Relaxed structures: WSe2

One point defect at a time was put into WSe2: W vacancy (site 1 of 3); W vacancy (site 2 of 3); W vacancy (site 3 of 3). The perfect cell has 36 atoms. Its lattice was held, and the atoms relaxed.

WSe2 (P-6m2), relaxed in r2SCAN+rVV10:
{"group": "P-6m2", "cell": {"a": 3.303, "c": 26.506}, "sites": [["Se", "2g", 0, 0, 0.4372], ["Se", "2h", "1/3", "2/3", 0.1889], ["Se", "2h", "1/3", "2/3", 0.3145], ["Se", "2i", "2/3", "1/3", 0.0628], ["W", "1a", 0, 0, 0], ["W", "1f", "2/3", "1/3", 0.5], ["W", "2g", 0, 0, 0.2517]]}

WSe2 (P-6m2), relaxed in rVV10:
{"group": "P-6m2", "cell": {"a": 3.356, "c": 26.456}, "sites": [["Se", "2g", 0, 0, 0.436], ["Se", "2h", "1/3", "2/3", 0.1872], ["Se", "2h", "1/3", "2/3", 0.3153], ["Se", "2i", "2/3", "1/3", 0.064], ["W", "1a", 0, 0, 0], ["W", "1f", "2/3", "1/3", 0.5], ["W", "2g", 0, 0, 0.2512]]}

A neutral W vacancy (site 1 of 3) in WSe2 (P-6m2), 36-atom cell, relaxed in r2SCAN+rVV10:
{"group": "P-62m", "cell": {"a": 5.72, "c": 26.506}, "sites": [["Se", "2e", 0, 0, 0.4372], ["Se", "4h", "1/3", "2/3", 0.4372], ["Se", "6i", 0, 0.3332, 0.1864], ["Se", "6i", 0, 0.3335, 0.312], ["Se", "6i", 0, 0.6618, 0.062], ["W", "2c", "1/3", "2/3", 0], ["W", "2e", 0, 0, 0.2492], ["W", "3g", 0, 0.6667, 0.5], ["W", "4h", "1/3", "2/3", 0.2491]]}

A neutral W vacancy (site 1 of 3) in WSe2 (P-6m2), 36-atom cell, relaxed in rVV10:
{"group": "P-62m", "cell": {"a": 5.812, "c": 26.456}, "sites": [["Se", "2e", 0, 0, 0.4359], ["Se", "4h", "1/3", "2/3", 0.4359], ["Se", "6i", 0, 0.3364, 0.0631], ["Se", "6i", 0, 0.6665, 0.3133], ["Se", "6i", 0, 0.6667, 0.1851], ["W", "2c", "1/3", "2/3", 0], ["W", "2e", 0, 0, 0.2493], ["W", "3g", 0, 0.3333, 0.5], ["W", "4h", "1/3", "2/3", 0.2491]]}

A neutral W vacancy (site 2 of 3) in WSe2 (P-6m2), 36-atom cell, spin-polarized, relaxed in r2SCAN+rVV10:
{"group": "P-62m", "cell": {"a": 5.72, "c": 26.506}, "sites": [["Se", "2e", 0, 0, 0.0628], ["Se", "4h", "1/3", "2/3", 0.0628], ["Se", "6i", 0, 0.3381, 0.4381], ["Se", "6i", 0, "2/3", 0.3166], ["Se", "6i", 0, 0.6667, 0.191], ["W", "2d", "1/3", "2/3", 0.5], ["W", "3f", 0, 0.3333, 0], ["W", "6i", 0, 0.3334, 0.2538]]}

A neutral W vacancy (site 2 of 3) in WSe2 (P-6m2), 36-atom cell, spin-polarized, relaxed in rVV10:
{"group": "P-62m", "cell": {"a": 5.812, "c": 26.456}, "sites": [["Se", "2e", 0, 0, 0.0641], ["Se", "4h", "1/3", "2/3", 0.0641], ["Se", "6i", 0, 0.3333, 0.1885], ["Se", "6i", 0, 0.3333, 0.3167], ["Se", "6i", 0, 0.6634, 0.4369], ["W", "2d", "1/3", "2/3", 0.5], ["W", "3f", 0, "2/3", 0], ["W", "6i", 0, 0.6665, 0.2526]]}

A neutral W vacancy (site 3 of 3) in WSe2 (P-6m2), 36-atom cell, relaxed in r2SCAN+rVV10:
{"group": "P31m", "cell": {"a": 5.72, "c": 26.506}, "sites": [["Se", "1a", 0, 0, 0.4386], ["Se", "1a", 0, 0, 0.5641], ["Se", "2b", "1/3", "2/3", 0.4385], ["Se", "2b", "1/3", "2/3", 0.5642], ["Se", "3c", 0, 0.3333, 0.3142], ["Se", "3c", 0, 0.3333, 0.1885], ["Se", "3c", 0, 0.338, 0.8118], ["Se", "3c", 0, 0.3383, 0.6879], ["Se", "3c", 0, 0.6665, 0.0604], ["Se", "3c", 0, 0.6668, 0.9348], ["W", "1a", 0, 0, 0.2513], ["W", "1a", 0, 0, 0.9976], ["W", "2b", "1/3", "2/3", 0.2513], ["W", "2b", "1/3", "2/3", 0.75], ["W", "2b", "1/3", "2/3", 0.9975], ["W", "3c", 0, 0.6663, 0.5013]]}

A neutral W vacancy (site 3 of 3) in WSe2 (P-6m2), 36-atom cell, relaxed in rVV10:
{"group": "P31m", "cell": {"a": 5.812, "c": 26.456}, "sites": [["Se", "1a", 0, 0, 0.435], ["Se", "1a", 0, 0, 0.563], ["Se", "2b", "1/3", "2/3", 0.4349], ["Se", "2b", "1/3", "2/3", 0.5632], ["Se", "3c", 0, 0.3333, 0.0661], ["Se", "3c", 0, 0.3335, 0.9379], ["Se", "3c", 0, 0.6631, 0.313], ["Se", "3c", 0, 0.6639, 0.1867], ["Se", "3c", 0, 0.6667, 0.8131], ["Se", "3c", 0, 0.6667, 0.6849], ["W", "1a", 0, 0, 0.002], ["W", "1a", 0, 0, 0.749], ["W", "2b", "1/3", "2/3", 0.0021], ["W", "2b", "1/3", "2/3", 0.2495], ["W", "2b", "1/3", "2/3", 0.749], ["W", "3c", 0, 0.3338, 0.4991]]}
